Cr2MoCo5 (Cmmm)

Cr2MoCo5 was derived from Cr3Co5 (Cmmm) by replacing 33.3% of the Cr by Mo in an ordered pattern.

Our DFT code relaxed the cell in r2SCAN, with our DFT code's soft PAW datasets, plane waves to 500 eV, Gaussian smearing of 0.1 eV. A copy was also relaxed with the hybrid HSE06 (our DFT code) and PBEsol (our DFT code).

Computing times, on virtual CPUs of a shared AMD EPYC server
Method | k-points | One run
r2SCAN (our DFT code) | 7×7×10 | 64 s on 1 CPU
r2SCAN (VASP) | 7×7×10 | not given
PBEsol (our DFT code) | 7×7×10 | 34 s on 1 CPU
SCAN+rVV10 (VASP) | 7×7×10 | not given
r2SCAN (our DFT code, second run) | 7×7×10 | 42 s on 1 CPU
HSE06 (our DFT code) | 6×6×8 | 68 s on 4 CPUs
RPA@PBEsol (VASP) | n/a | not given
PBEsol+DMFT (w2dynamics) | 12×8×8 | not given
One run is the wall time to compute the 8-atom cell from scratch, at fixed geometry with those k-points, plus any analysis of its bands, orbitals and charges, which differs between methods. The RPA's time for a cell covers about twenty starts of its program, on the primitive cell and several k-meshes, which count as one run. DMFT's k-points and times are for primitive cells, which can have fewer atoms, and one run covers its bands and all the iterations of its loop.

The properties listed below are for a state with no moment on Co or Cr. HSE06 tends to make a metal's bands too wide and its moments too large, so a GGA is often nearer to measurement. The density of states is a broadened average over interpolated bands, and can be 20% or more from the value at the Fermi level itself.

The crystal is orthorhombic (Cmmm). Its primitive cell in JSON:
{"lattice_angstrom": [[3.5394, -3.5711, 0.0], [3.5394, 3.5711, 0.0], [0.0, 0.0, 3.472]], "species": ["Mo", "Cr", "Cr", "Co", "Co", "Co", "Co", "Co"], "fractional": [[0.0, 0.0, 0.0], [0.2665, 0.2665, 0.5], [0.7335, 0.7335, 0.5], [0.5, 0.5, 0.0], [0.0, 0.5, 0.0], [0.5, 0.0, 0.0], [0.7398, 0.2602, 0.5], [0.2602, 0.7398, 0.5]]}

Formation energy (eV/atom): r2SCAN gives 0.332, HSE06 gives 0.946, PBEsol gives 0.054
Volume per atom (Å³): r2SCAN gives 10.97, HSE06 gives 10.79, PBEsol gives 10.87
Bulk modulus (GPa): r2SCAN gives 282, PBEsol gives 285
Density of states within 0.4 eV of E_F (states/eV per atom): r2SCAN gives 1.20, HSE06 gives 0.63, PBEsol gives 1.31

It has no band gap in r2SCAN, and the states at the Fermi level are mainly Co d and Cr d. It has none in HSE06 either. Dynamical mean-field theory (PBEsol+DMFT in w2dynamics; U = 7.3 eV and J = 0.88 eV on Co d; U = 4.5 eV and J = 0.7 eV on Cr d; U = 3.2 eV and J = 0.53 eV on Mo d) describes the paramagnet at 600 K. Such results depend on U and J. The paramagnet is a Fermi liquid. It has a mass enhancement of 1.5 and no large unscreened d moment.

At 0 K, PBEsol finds no imaginary vibration at the zone centre, though HSE06 finds a vibration that is very soft or unstable. In r2SCAN it is unstable against its elements. The RPA's numerical error is about 5 meV per atom in a crystal with a clear gap and 15 in one without, or at times three times that, so it doesn't resolve smaller differences. Its formation energies count from magnetic elements whose own energies can be 0.1 to 0.2 eV per atom off. In RPA@PBEsol (VASP), at the r2SCAN geometry and so with some strain energy, this crystal's formation energy from the elements is 0.154 eV/atom.